Relaxed structures from a DFT study of interstitial H in AlF3 (R-3c)

They can include metastable forms and reference structures, such as a clean host or a free molecule. Learned potentials proposed many of the starting structures, and made any amorphous part.

A periodic cell (Al16F48H, charge +1), relaxed in r2SCAN:
65
Lattice="-4.884 -8.4593 0 -9.768 0 0 -4.884 -2.8198 -8.323" pbc="T T T"
F -13.609 -3.976 -7.36
F -14.239 -9.881 -7.269
F -11.139 -8.194 -7.324
F -16.06 -8.114 -7.285
F -13.592 -7.4 -7.254
F -8.739 -7.442 -7.252
F -11.698 -5.724 -7.281
F -6.904 -5.648 -7.282
F -8.738 -3.883 -7.288
F -11.196 -3.201 -7.284
F -6.264 -3.185 -7.27
F -9.179 -10.031 -7.041
Al -12.166 -4.342 -6.313
Al -14.637 -8.458 -6.24
Al -9.794 -8.369 -6.17
Al -7.327 -4.241 -6.235
H -13.413 -2.136 -6.22
F -12.805 -2.675 -5.431
F -15.702 -9.518 -5.206
F -10.765 -9.499 -5.187
F -13.227 -8.817 -5.185
F -15.061 -7.054 -5.19
F -10.256 -6.98 -5.198
F -13.224 -5.26 -5.225
F -8.372 -5.295 -5.219
F -5.901 -4.585 -5.192
F -7.721 -2.818 -5.204
F -8.351 -8.728 -5.114
F -10.829 -4.505 -5.15
Al -4.881 -5.642 -4.152
Al -7.285 -9.77 -4.076
Al -9.767 -5.615 -4.133
Al -7.328 -1.415 -4.145
F -11.202 -2.521 -3.199
F -11.791 -8.462 -3.105
F -13.619 -6.701 -3.128
F -8.731 -6.719 -3.141
F -11.18 -5.961 -3.086
F -6.296 -5.972 -3.086
F -9.302 -4.233 -3.117
F -4.437 -4.218 -3.141
F -6.292 -2.474 -3.128
F -8.763 -1.763 -3.115
F -3.831 -1.763 -3.126
F -6.818 -8.434 -3.047
Al -12.202 -7.047 -2.074
Al -7.316 -7.021 -2.052
Al -9.762 -2.852 -2.095
Al -4.877 -2.832 -2.077
F -10.784 -3.901 -1.064
F -5.899 -3.92 -1.068
F -10.251 -1.435 -1.101
F -13.245 -8.114 -1.026
F -8.315 -8.115 -1.037
F -10.786 -7.404 -1.023
F -5.877 -7.351 -0.95
F -12.641 -5.659 -1.014
F -7.784 -5.644 -1.034
F -8.346 -3.159 -1.01
F -3.459 -3.177 -1.024
F -5.286 -1.417 -1.045
Al -9.788 -0.093 -0.063
Al -7.312 -4.266 -0.019
Al -12.198 -4.237 0
Al -4.867 -0.004 -0.006

A periodic cell (Al16F48H, charge -1), relaxed in r2SCAN:
65
Lattice="-4.884 -8.4593 0 -9.768 0 0 -4.884 -2.8198 -8.323" pbc="T T T"
Al -12.179 -7.098 -8.295
Al -7.358 -7.064 -8.319
Al -14.636 -2.825 -8.298
Al -9.769 -2.837 -8.305
F -9.295 -9.841 -7.366
F -16.044 -8.127 -7.362
F -14.222 -9.892 -7.269
F -11.1 -8.063 -7.295
F -8.771 -7.405 -7.315
F -6.904 -5.651 -7.276
F -11.815 -5.623 -7.332
F -8.757 -3.916 -7.272
F -11.191 -3.165 -7.256
F -13.606 -7.447 -7.233
F -13.632 -3.863 -7.224
F -6.309 -3.163 -7.25
Al -14.698 -8.477 -6.234
Al -12.185 -4.271 -6.221
Al -7.329 -4.248 -6.225
Al -9.557 -8.558 -6.073
F -11.051 -9.465 -5.373
F -15.743 -9.566 -5.279
F -10.725 -4.702 -5.269
F -7.899 -8.09 -5.233
F -15.105 -7.041 -5.216
F -13.221 -5.372 -5.218
F -8.314 -5.33 -5.178
F -5.888 -4.567 -5.192
F -7.808 -2.866 -5.171
H -8.987 -9.837 -5.119
F -13.381 -8.829 -5.091
F -10.171 -7.138 -5.109
F -12.476 -2.987 -5.072
Al -7.508 -9.743 -4.298
Al -14.655 -5.654 -4.162
Al -7.365 -1.416 -4.174
Al -9.751 -5.689 -4.149
F -6.249 -2.444 -3.196
F -11.786 -8.465 -3.129
F -6.9 -8.469 -3.084
F -13.652 -6.727 -3.117
F -11.205 -5.99 -3.108
F -6.316 -5.986 -3.111
F -9.39 -4.237 -3.143
F -4.452 -4.233 -3.133
F -11.173 -2.38 -3.13
F -8.768 -6.696 -3.039
F -8.701 -1.789 -3.045
F -3.807 -1.71 -2.951
Al -12.212 -7.071 -2.081
Al -7.31 -7.082 -2.063
Al -9.816 -2.823 -2.091
Al -4.882 -2.813 -2.085
F -13.207 -8.168 -1.056
F -12.642 -5.665 -1.052
F -10.845 -3.885 -1.072
F -5.942 -3.876 -1.107
F -8.33 -8.146 -1.006
F -10.779 -7.408 -1.032
F -5.878 -7.428 -1.039
F -7.72 -5.695 -0.998
F -8.399 -3.26 -1.017
F -3.499 -3.183 -1.004
F -10.166 -1.439 -0.975
F -5.343 -1.423 -1.009

A periodic cell (Al16F48H, atomic moments summing to 0.5 μB), relaxed in r2SCAN:
65
Lattice="-4.884 -8.4593 0 -9.768 0 0 -4.884 -2.8198 -8.323" pbc="T T T"
Al -14.637 -11.263 -8.321
Al -9.753 -11.262 -8.303
Al -17.077 -7.033 -8.321
Al -12.194 -7.032 -8.321
F -14.214 -9.857 -7.273
F -9.34 -9.841 -7.276
F -16.066 -8.103 -7.28
F -11.171 -8.087 -7.294
F -13.622 -7.373 -7.275
F -8.733 -7.367 -7.271
F -11.772 -5.626 -7.279
F -6.899 -5.621 -7.291
F -13.615 -3.866 -7.267
F -8.752 -3.878 -7.278
F -11.182 -3.152 -7.292
F -6.305 -3.154 -7.27
Al -14.635 -8.443 -6.24
Al -9.751 -8.425 -6.239
Al -12.179 -4.222 -6.238
Al -7.328 -4.221 -6.239
F -15.64 -9.498 -5.188
F -10.818 -9.429 -5.201
F -13.222 -8.781 -5.185
F -8.329 -8.796 -5.192
F -15.054 -7.046 -5.189
F -10.166 -7.024 -5.194
F -13.21 -5.273 -5.193
F -8.335 -5.287 -5.198
F -10.751 -4.569 -5.203
F -5.933 -4.643 -5.193
F -12.508 -2.806 -5.187
F -7.726 -2.805 -5.192
H -4.861 -2.807 -5.189
Al -17.061 -9.842 -4.147
Al -12.209 -9.846 -4.149
Al -14.636 -5.641 -4.147
Al -9.753 -5.623 -4.145
F -11.782 -8.445 -3.097
F -6.888 -8.433 -3.112
F -13.625 -6.702 -3.109
F -8.743 -6.691 -3.105
F -11.189 -5.963 -3.112
F -6.293 -5.972 -3.094
F -9.333 -4.21 -3.11
F -4.455 -4.223 -3.114
F -11.175 -2.444 -3.093
F -6.298 -2.45 -3.12
F -8.744 -1.733 -3.105
F -3.841 -1.737 -3.109
Al -12.195 -7.033 -2.066
Al -7.311 -7.032 -2.063
Al -9.752 -2.802 -2.065
Al -4.867 -2.803 -2.082
F -13.205 -8.098 -1.02
F -8.319 -8.106 -1.029
F -10.758 -7.365 -1.033
F -5.883 -7.38 -1.022
F -12.619 -5.623 -1.032
F -7.739 -5.624 -1.029
F -10.76 -3.878 -1.033
F -5.886 -3.866 -1.047
F -3.441 -3.151 -1.037
F -8.32 -3.142 -1.031
F -10.165 -1.396 -1.017
F -5.286 -1.391 -1.044

A periodic cell (Al16F48H, charge -1), relaxed in r2SCAN:
65
Lattice="-4.884 -8.4593 0 -9.768 0 0 -4.884 -2.8198 -8.323" pbc="T T T"
F -11.077 -8.045 -7.55
F -16.054 -8.056 -7.413
F -6.385 -3.146 -7.382
F -9.422 -9.864 -7.329
F -14.273 -9.84 -7.292
F -8.756 -7.445 -7.252
F -11.843 -5.593 -7.329
F -6.979 -5.599 -7.323
F -13.692 -3.857 -7.346
F -8.825 -3.849 -7.322
F -11.261 -3.104 -7.303
F -13.584 -7.431 -7.212
Al -12.275 -4.191 -6.282
Al -7.382 -4.181 -6.297
Al -14.744 -8.423 -6.25
Al -10.012 -8.596 -6.133
H -11.658 -8.714 -5.634
F -15.87 -9.488 -5.354
F -15.214 -6.954 -5.282
F -13.297 -5.274 -5.268
F -7.768 -2.732 -5.308
F -8.405 -8.704 -5.184
F -10.219 -7.007 -5.227
F -8.396 -5.231 -5.243
F -10.843 -4.541 -5.245
F -5.963 -4.511 -5.249
F -12.712 -2.81 -5.217
F -10.286 -10.103 -5.028
F -13.62 -8.808 -4.974
Al -12.087 -9.747 -4.367
Al -7.422 -9.818 -4.209
Al -9.819 -5.61 -4.21
Al -4.957 -5.585 -4.213
F -11.774 -8.392 -3.184
F -6.934 -8.406 -3.164
F -13.698 -6.651 -3.183
F -8.807 -6.677 -3.164
F -11.251 -5.924 -3.156
F -4.527 -4.168 -3.185
F -11.203 -2.406 -3.232
F -6.373 -5.916 -3.147
F -9.408 -4.221 -3.148
F -6.41 -2.407 -3.094
F -8.707 -1.792 -3.126
F -3.847 -1.706 -3.036
Al -9.803 -2.768 -2.153
Al -12.262 -7.014 -2.146
Al -7.381 -7.009 -2.124
Al -4.973 -2.759 -2.127
F -6.025 -3.809 -1.151
F -13.271 -8.088 -1.115
F -8.392 -8.073 -1.073
F -10.836 -7.34 -1.071
F -5.947 -7.347 -1.098
F -12.694 -5.618 -1.096
F -7.834 -5.611 -1.087
F -10.921 -3.785 -1.128
F -10.24 -1.35 -1.116
F -5.368 -1.349 -1.055
F -8.478 -3.169 -0.992
F -3.6 -3.16 -1.026
Al -4.934 -8.421 -0.064
Al -9.828 -8.406 -0.028
Al -7.369 -4.204 -0.038
Al -2.55 -4.212 -0.018

A periodic cell (Al16F48H, charge -1), relaxed in r2SCAN:
65
Lattice="-4.884 -8.4593 0 -9.768 0 0 -4.884 -2.8198 -8.323" pbc="T T T"
Al -12.187 -6.837 -8.167
H -11.702 -5.177 -7.872
F -13.774 -7.597 -7.628
F -11.205 -3.109 -7.366
F -9.328 -9.881 -7.322
F -16.14 -8.125 -7.292
F -11.151 -8.136 -7.347
F -8.76 -7.372 -7.324
F -6.888 -5.627 -7.318
F -13.698 -3.931 -7.302
F -8.76 -3.907 -7.339
F -6.335 -3.143 -7.336
F -14.284 -9.929 -7.201
F -12.351 -6.311 -6.356
Al -12.18 -4.424 -6.403
Al -9.76 -8.47 -6.287
Al -14.629 -8.413 -6.313
Al -7.336 -4.214 -6.282
F -14.888 -6.882 -5.41
F -12.425 -2.706 -5.399
F -13.18 -8.768 -5.28
F -10.718 -4.622 -5.339
F -7.778 -2.798 -5.251
F -10.766 -9.549 -5.239
F -8.333 -8.788 -5.243
F -10.127 -7.09 -5.199
F -8.316 -5.308 -5.239
F -5.942 -4.514 -5.202
F -15.614 -9.31 -5.114
F -13.266 -4.825 -4.944
Al -17.084 -9.882 -4.232
Al -12.215 -9.85 -4.211
Al -9.762 -5.64 -4.211
Al -4.875 -5.582 -4.193
F -6.322 -6.142 -3.307
F -3.886 -1.909 -3.268
F -11.778 -8.442 -3.167
F -13.625 -6.712 -3.194
F -11.209 -5.953 -3.181
F -9.361 -4.204 -3.201
F -11.185 -2.475 -3.173
F -8.773 -1.718 -3.182
F -7.052 -8.521 -3.057
F -8.78 -6.668 -3.109
F -6.352 -2.456 -3.132
F -4.65 -4.325 -2.945
Al -12.208 -7.03 -2.131
Al -7.318 -6.999 -2.088
Al -9.765 -2.816 -2.128
Al -4.908 -2.804 -2.084
F -7.559 -5.524 -1.164
F -5.211 -1.292 -1.185
F -13.2 -8.12 -1.08
F -5.848 -7.402 -1.106
F -10.77 -7.325 -1.087
F -12.65 -5.623 -1.089
F -10.799 -3.886 -1.097
F -8.368 -3.144 -1.093
F -3.43 -3.118 -1.072
F -10.2 -1.403 -1.09
F -8.323 -7.981 -0.967
F -5.852 -3.784 -0.946
Al -14.639 -8.47 -0.036
Al -9.784 -8.423 -0.021
Al -12.214 -4.218 -0.039

A periodic cell (Al38F114H, charge +1), relaxed in r2SCAN:
153
Lattice="0 0 -12.4844 7.326 9.8692 4.1615 12.21 -1.4099 -4.1615" pbc="T T T"
F 12.801 -0.154 -15.378
Al 12.176 1.512 -14.491
F 6.311 0.343 -13.53
F 11.216 0.364 -13.518
F 8.758 1.062 -13.525
F 13.624 1.151 -13.451
F 11.737 2.885 -13.502
Al 4.892 0 -12.491
Al 9.759 0 -12.477
Al 12.21 4.277 -12.45
F 10.795 -1.061 -11.455
F 10.204 1.409 -11.452
F 8.343 3.135 -11.471
F 3.435 -0.367 -11.448
F 8.34 -0.342 -11.437
F 5.278 1.4 -11.431
F 3.449 3.161 -11.442
F 13.229 3.18 -11.438
F 5.899 3.877 -11.449
F 10.783 3.906 -11.418
F 15.667 3.92 -11.424
F 12.663 5.662 -11.428
F 15.681 7.402 -11.449
F 18.155 8.109 -11.432
H 1.228 0.692 -10.386
Al 4.886 2.828 -10.406
Al 9.764 2.805 -10.412
Al 14.652 2.877 -10.364
Al 17.091 7.041 -10.399
Al 12.215 7.061 -10.396
F 1.836 0.152 -9.593
F 6.898 0.001 -9.358
F 11.808 0.009 -9.375
F 8.749 1.738 -9.374
F 3.82 1.758 -9.373
F 13.643 1.774 -9.358
F 6.296 2.467 -9.357
F 11.186 2.473 -9.353
F 4.45 4.221 -9.352
F 9.315 4.204 -9.38
F 6.311 5.953 -9.38
F 11.195 5.959 -9.391
F 16.079 5.991 -9.356
F 8.751 6.688 -9.367
F 11.774 8.458 -9.354
F 16.698 8.468 -9.373
F 14.208 4.266 -9.346
F 13.635 6.734 -9.336
Al 9.77 5.586 -8.359
Al 7.329 1.407 -8.32
Al 12.213 1.417 -8.319
Al 4.884 5.64 -8.322
Al 14.65 5.661 -8.302
Al 2.469 1.524 -8.239
F 8.356 8.714 -7.355
F 3.431 0.33 -7.344
F 8.344 0.34 -7.278
F 13.225 0.339 -7.283
F 1.031 1.06 -7.304
F 5.886 1.068 -7.288
F 10.796 1.05 -7.267
F 7.746 2.817 -7.285
F 12.64 2.818 -7.273
F 10.783 4.533 -7.306
F 5.898 4.578 -7.28
F 15.664 4.577 -7.281
F 8.352 5.291 -7.285
F 13.221 5.311 -7.262
F 10.25 6.976 -7.307
F 5.318 7.058 -7.29
F 15.078 7.059 -7.264
F 13.219 8.807 -7.28
F 2.913 2.872 -7.224
Al 9.804 8.344 -6.323
Al 4.88 0.006 -6.246
Al 9.772 -0.005 -6.237
Al 7.331 4.227 -6.245
Al 12.208 4.232 -6.243
Al 14.651 8.466 -6.23
F 6.307 -0.34 -5.205
F 4.447 1.428 -5.228
F 9.364 1.404 -5.196
F 14.224 1.404 -5.194
F 6.311 3.169 -5.207
F 11.202 3.165 -5.196
F 3.87 3.926 -5.168
F 8.759 3.883 -5.197
F 13.624 3.889 -5.18
F 16.669 5.641 -5.206
F 6.925 5.65 -5.211
F 11.767 5.657 -5.215
F 8.756 7.442 -5.212
F 13.613 7.405 -5.207
F 18.516 7.396 -5.203
F 6.319 8.118 -5.201
F 16.074 8.124 -5.179
F 11.149 8.167 -5.18
F 11.22 -0.328 -5.14
Al 4.887 2.828 -4.162
Al 9.776 2.817 -4.163
Al 14.657 2.823 -4.168
Al 7.321 7.046 -4.153
Al 17.091 7.043 -4.157
Al 12.202 7.052 -4.158
F 2.846 -0.008 -3.108
F 7.753 0 -3.125
F 5.903 1.746 -3.141
F 10.826 1.702 -3.143
F 13.223 2.424 -3.111
F 3.462 2.473 -3.119
F 8.364 2.465 -3.114
F 5.31 4.229 -3.113
F 10.21 4.213 -3.107
F 15.052 4.219 -3.11
F 8.354 5.982 -3.14
F 13.218 5.987 -3.125
F 5.9 6.708 -3.118
F 10.776 6.705 -3.125
F 15.666 6.701 -3.114
F 17.531 8.444 -3.095
F 7.756 8.468 -3.13
F 12.612 8.467 -3.127
Al 2.446 1.416 -2.088
Al 7.327 1.404 -2.091
Al 4.884 5.64 -2.079
Al 9.771 5.637 -2.078
Al 14.647 5.642 -2.077
Al 7.322 9.864 -2.072
F 6.9 2.812 -1.057
F 8.757 4.56 -1.058
F 11.182 8.821 -1.055
F 1.413 0.353 -1.016
F 3.858 1.061 -1.028
F 3.869 4.572 -1.041
F 13.629 4.577 -1.037
F 6.315 5.294 -1.039
F 11.196 5.331 -1.018
F 16.08 5.292 -1.041
F 9.34 7.051 -1.047
F 14.231 7.052 -1.037
F 16.091 8.802 -1.034
F 8.753 9.529 -1.039
Al 7.328 4.21 -0.018
Al 9.766 8.453 -0.001
Al 14.65 8.463 -0.002
F 7.768 5.606 1.027
F 5.899 7.357 1.012
F 10.793 7.396 1.031
F 8.337 8.097 1.039
F 13.229 8.131 1.053
Al 7.326 6.997 2.047
F 6.863 8.414 3.069
Al 7.302 9.767 4.088

A periodic cell (Al38F114H, charge -1), relaxed in r2SCAN:
153
Lattice="0 0 -12.4844 7.326 9.8692 4.1615 12.21 -1.4099 -4.1615" pbc="T T T"
F 12.633 0.004 -15.6
Al 12.209 1.414 -14.562
F 8.781 1.078 -13.55
F 6.315 0.342 -13.546
F 11.193 0.353 -13.532
F 13.635 1.082 -13.514
F 11.788 2.822 -13.52
F 16.037 5.272 -13.479
Al 9.755 -0.006 -12.484
Al 12.211 4.232 -12.482
Al 4.939 -0.037 -12.439
F 10.819 -1.072 -11.51
F 8.318 -0.337 -11.51
F 3.479 -0.362 -11.412
F 5.3 1.425 -11.446
F 10.188 1.407 -11.442
F 3.45 3.177 -11.426
F 8.343 3.162 -11.431
F 13.231 3.173 -11.44
F 5.897 3.885 -11.437
F 10.787 3.878 -11.433
F 15.675 3.878 -11.419
F 12.626 5.643 -11.446
F 15.658 7.381 -11.446
F 18.105 8.116 -11.442
Al 4.885 2.814 -10.398
Al 9.771 2.806 -10.393
Al 14.652 2.82 -10.389
Al 17.09 7.044 -10.407
Al 12.212 7.052 -10.395
F 9.219 -1.003 -9.4
F 1.98 0.02 -9.375
F 11.825 0 -9.362
F 3.86 1.749 -9.362
F 13.643 1.756 -9.352
F 6.308 2.458 -9.355
F 11.202 2.47 -9.357
F 9.353 4.229 -9.365
F 6.283 5.991 -9.385
F 11.179 5.988 -9.374
F 16.086 5.953 -9.39
F 8.713 6.695 -9.378
F 13.637 6.678 -9.374
F 16.679 8.461 -9.39
F 6.918 -0.034 -9.309
F 8.75 1.772 -9.347
F 4.465 4.216 -9.349
F 14.243 4.222 -9.336
F 11.8 8.444 -9.341
Al 2.43 1.408 -8.32
Al 7.329 1.386 -8.318
Al 12.211 1.4 -8.312
Al 4.88 5.639 -8.323
Al 9.747 5.653 -8.338
Al 14.668 5.656 -8.307
F 15.128 7.091 -7.371
F 3.447 0.343 -7.284
F 13.239 0.354 -7.264
F 1.015 1.063 -7.271
F 5.885 1.076 -7.269
F 10.783 1.068 -7.273
F 2.854 2.819 -7.276
F 7.735 2.819 -7.286
F 12.624 2.828 -7.283
F 5.897 4.573 -7.286
F 10.779 4.589 -7.295
F 15.676 4.588 -7.259
F 8.331 5.294 -7.283
F 13.234 5.31 -7.263
F 5.314 7.049 -7.288
F 10.165 7.057 -7.29
F 8.331 8.812 -7.292
F 13.31 8.841 -7.282
F 8.32 0.365 -7.224
Al 4.878 -0.004 -6.244
Al 9.77 -0.014 -6.238
Al 7.323 4.222 -6.246
Al 12.204 4.243 -6.243
Al 19.516 8.447 -6.241
Al 9.742 8.467 -6.243
Al 14.874 8.392 -6.083
F 13.402 7.474 -5.334
F 6.303 -0.344 -5.193
F 11.201 -0.316 -5.179
F 4.453 1.4 -5.194
F 9.354 1.406 -5.192
F 14.242 1.401 -5.181
F 6.31 3.149 -5.211
F 11.192 3.156 -5.214
F 3.872 3.872 -5.194
F 8.754 3.885 -5.205
F 13.633 3.883 -5.201
F 6.899 5.624 -5.198
F 11.738 5.615 -5.179
F 8.71 7.382 -5.234
F 18.502 7.376 -5.247
F 6.301 8.109 -5.199
F 16.825 5.527 -5.124
H 15.443 7.127 -5.121
F 11.067 8.117 -5.12
Al 16.923 7.21 -4.308
Al 12.202 -1.403 -4.164
Al 4.886 2.807 -4.159
Al 9.768 2.818 -4.165
Al 14.659 2.831 -4.159
Al 7.318 7.044 -4.16
Al 12.175 7.06 -4.173
F 13.252 6.018 -3.161
F 2.866 0.002 -3.121
F 7.75 -0.002 -3.123
F 5.907 1.751 -3.127
F 10.786 1.761 -3.123
F 3.469 2.467 -3.1
F 8.334 2.482 -3.126
F 13.224 2.484 -3.116
F 5.3 4.223 -3.139
F 10.186 4.226 -3.12
F 15.072 4.251 -3.132
F 8.343 5.975 -3.125
F 5.902 6.692 -3.131
F 10.788 6.692 -3.084
F 7.76 8.452 -3.131
F 12.614 8.46 -3.113
F 17.525 8.454 -3.067
F 15.72 6.76 -2.966
Al 2.461 1.399 -2.056
Al 7.335 1.402 -2.079
Al 4.905 5.621 -2.07
Al 9.761 5.63 -2.069
Al 14.655 5.664 -2.083
F 13.617 4.579 -1.066
F 6.362 5.22 -1.094
F 1.428 0.341 -1.036
F 3.877 1.03 -1.012
F 6.923 2.793 -1.021
F 3.877 4.535 -1.05
F 8.777 4.547 -1.028
F 11.191 5.294 -1.028
F 9.341 7.037 -1.026
F 14.19 7.044 -1.008
F 11.188 8.8 -1.042
F 16.078 8.805 -1.016
F 8.75 9.512 -1.045
Al 7.333 4.217 0.008
Al 9.761 8.459 0.002
Al 14.646 8.456 0.005
F 7.724 5.648 1.022
F 10.789 7.399 1.038
F 5.894 7.474 1.017
F 8.353 8.128 1.053
F 13.222 8.129 1.059
Al 7.265 7.08 2.037
F 6.902 8.471 3.131

A periodic cell (Al38F114H, atomic moments summing to 0.5 μB), relaxed in r2SCAN:
153
Lattice="0 0 -12.4844 7.326 9.8692 4.1615 12.21 -1.4099 -4.1615" pbc="T T T"
F 12.628 -0.002 -15.604
Al 12.208 1.407 -14.563
F 6.314 0.34 -13.529
F 11.201 0.338 -13.524
F 8.759 1.067 -13.528
F 13.641 1.069 -13.523
F 11.788 2.818 -13.522
Al 4.882 0.003 -12.489
Al 9.771 0.002 -12.486
Al 12.21 4.23 -12.485
F 10.781 -1.068 -11.445
F 3.45 -0.339 -11.449
F 8.344 -0.336 -11.443
F 5.306 1.412 -11.447
F 10.191 1.411 -11.446
F 3.459 3.157 -11.443
F 8.339 3.155 -11.441
F 13.223 3.163 -11.445
F 5.897 3.888 -11.444
F 10.779 3.891 -11.445
F 15.664 3.889 -11.445
F 12.631 5.639 -11.444
F 15.663 7.39 -11.445
F 18.102 8.12 -11.446
Al 4.889 2.819 -10.402
Al 9.771 2.821 -10.404
Al 14.653 2.819 -10.405
Al 12.21 7.049 -10.404
Al 17.093 7.05 -10.404
F 2.015 0.006 -9.368
F 6.92 0.024 -9.373
F 11.792 0.005 -9.37
F 13.642 1.75 -9.366
F 3.877 1.751 -9.362
F 8.763 1.756 -9.358
F 6.319 2.488 -9.36
F 11.201 2.48 -9.368
F 4.465 4.23 -9.365
F 9.348 4.233 -9.366
F 14.237 4.227 -9.361
F 6.319 5.98 -9.361
F 11.199 5.981 -9.362
F 16.084 5.984 -9.362
F 8.76 6.713 -9.363
F 13.637 6.706 -9.362
F 11.788 8.46 -9.367
F 16.674 8.46 -9.362
Al 2.444 1.411 -8.325
Al 7.329 1.419 -8.32
Al 12.209 1.408 -8.327
Al 4.884 5.64 -8.324
Al 9.765 5.643 -8.324
Al 14.652 5.64 -8.323
F 3.452 0.344 -7.282
F 8.337 0.343 -7.284
F 13.221 0.339 -7.287
F 1.013 1.073 -7.285
F 5.897 1.071 -7.281
F 10.777 1.07 -7.285
F 2.865 2.821 -7.284
F 7.751 2.824 -7.281
F 12.618 2.819 -7.297
F 5.893 4.569 -7.284
F 10.772 4.574 -7.283
F 15.679 4.58 -7.284
F 8.334 5.301 -7.284
F 13.22 5.283 -7.284
F 5.303 7.05 -7.283
F 10.187 7.051 -7.283
F 15.059 7.06 -7.286
F 8.332 8.8 -7.285
F 13.226 8.813 -7.297
Al 0.008 0.004 -6.247
Al 4.883 0.003 -6.241
Al 9.767 0.006 -6.24
Al 7.323 4.232 -6.243
Al 12.195 4.219 -6.245
Al 9.761 8.464 -6.247
Al 14.649 8.477 -6.247
F 6.315 -0.339 -5.2
F 11.198 -0.336 -5.201
F 4.46 1.409 -5.202
F 9.336 1.409 -5.199
F 14.244 1.387 -5.192
F 6.312 3.16 -5.205
F 11.17 3.159 -5.213
F 13.591 3.804 -5.201
F 3.873 3.887 -5.202
F 8.748 3.892 -5.197
F 6.904 5.641 -5.207
F 11.802 5.639 -5.201
H 14.656 5.639 -5.2
F 16.775 5.639 -5.201
F 8.753 7.39 -5.209
F 18.539 7.414 -5.193
F 13.59 7.476 -5.204
F 6.316 8.12 -5.205
F 11.171 8.121 -5.192
F 16.075 8.104 -5.202
Al 12.207 -1.408 -4.164
Al 4.883 2.816 -4.164
Al 9.758 2.818 -4.159
Al 14.649 2.801 -4.158
Al 7.328 7.05 -4.166
Al 12.195 7.062 -4.158
Al 17.113 7.056 -4.157
F 2.865 -0.003 -3.124
F 7.748 -0.001 -3.122
F 5.894 1.748 -3.123
F 10.775 1.752 -3.119
F 3.451 2.477 -3.123
F 8.331 2.481 -3.119
F 13.225 2.467 -3.108
F 5.304 4.222 -3.121
F 10.186 4.229 -3.121
F 15.059 4.221 -3.119
F 8.338 5.979 -3.124
F 13.221 5.999 -3.121
F 5.902 6.699 -3.135
F 10.773 6.706 -3.12
F 15.679 6.702 -3.119
F 7.749 8.461 -3.125
F 12.619 8.462 -3.109
F 17.515 8.468 -3.123
Al 2.441 1.402 -2.085
Al 7.325 1.407 -2.082
Al 4.902 5.632 -2.084
Al 9.764 5.636 -2.079
Al 14.653 5.64 -2.082
F 6.331 5.273 -1.052
F 1.43 0.334 -1.044
F 3.876 1.066 -1.047
F 6.908 2.812 -1.036
F 3.865 4.583 -1.041
F 8.764 4.562 -1.037
F 13.637 4.574 -1.044
F 11.199 5.298 -1.042
F 16.083 5.294 -1.043
F 9.346 7.047 -1.04
F 14.235 7.052 -1.044
F 11.2 8.8 -1.039
F 16.083 8.801 -1.043
F 8.765 9.531 -1.044
Al 7.333 4.223 0.003
Al 9.769 8.457 -0.002
Al 14.653 8.459 -0.001
F 7.749 5.636 1.043
F 10.78 7.388 1.038
F 8.341 8.118 1.041
F 13.223 8.116 1.04
F 5.905 7.401 1.053
Al 7.331 7.05 2.083
F 6.906 8.46 3.122

A periodic cell (Al16F48H, charge -1), relaxed in r2SCAN:
65
Lattice="-4.884 -8.4593 0 -9.768 0 0 -4.884 -2.8198 -8.323" pbc="T T T"
Al -7.347 -7.058 -8.298
Al -9.796 -2.854 -8.306
F -11.888 -5.65 -7.38
F -14.254 -9.906 -7.263
F -9.46 -9.907 -7.271
F -16.12 -8.171 -7.258
F -8.781 -7.453 -7.304
F -13.695 -7.433 -7.309
F -13.674 -3.895 -7.25
F -6.347 -3.265 -7.343
F -11.235 -3.185 -7.276
F -11.237 -8.094 -7.22
F -6.984 -5.697 -7.189
F -8.805 -3.917 -7.233
Al -12.249 -4.294 -6.254
Al -14.68 -8.495 -6.225
Al -9.781 -8.451 -6.195
Al -7.349 -4.245 -6.208
F -10.872 -4.805 -5.32
F -7.632 -2.739 -5.288
F -15.651 -9.582 -5.158
F -8.306 -8.89 -5.242
F -13.232 -8.782 -5.19
F -15.127 -7.086 -5.192
F -13.286 -5.367 -5.226
F -5.894 -4.58 -5.184
F -12.608 -2.905 -5.158
F -10.771 -9.495 -5.135
F -10.08 -7.058 -5.148
F -8.294 -5.292 -5.108
Al -4.915 -5.68 -4.15
Al -12.225 -1.468 -4.139
Al -7.339 -1.4 -4.13
Al -9.75 -5.459 -3.994
F -9.499 -3.559 -3.996
F -11.315 -6.02 -3.198
F -11.765 -8.469 -3.085
F -6.919 -8.499 -3.133
F -13.697 -6.76 -3.098
F -8.75 -6.799 -3.127
F -6.347 -6.003 -3.112
F -4.469 -4.268 -3.112
F -6.341 -2.53 -3.113
F -3.943 -1.771 -3.14
F -11.34 -2.486 -2.982
F -8.71 -1.643 -3.034
H -9.557 -4.813 -2.402
Al -9.749 -3.029 -2.241
Al -12.219 -7.057 -2.081
Al -7.354 -7.113 -2.086
Al -4.912 -2.854 -2.073
F -8.301 -3.264 -1.151
F -5.904 -7.462 -1.078
F -12.616 -5.628 -1.059
F -10.102 -1.475 -1.07
F -8.348 -8.19 -1.012
F -13.207 -8.095 -0.996
F -10.775 -7.399 -1.034
F -7.713 -5.751 -0.977
F -5.891 -3.956 -1.032
F -3.501 -3.17 -1.011
F -5.342 -1.445 -1.026
F -10.825 -3.795 -0.92
Al -7.36 -4.284 -0.02
Al -9.788 -0.071 -0.033
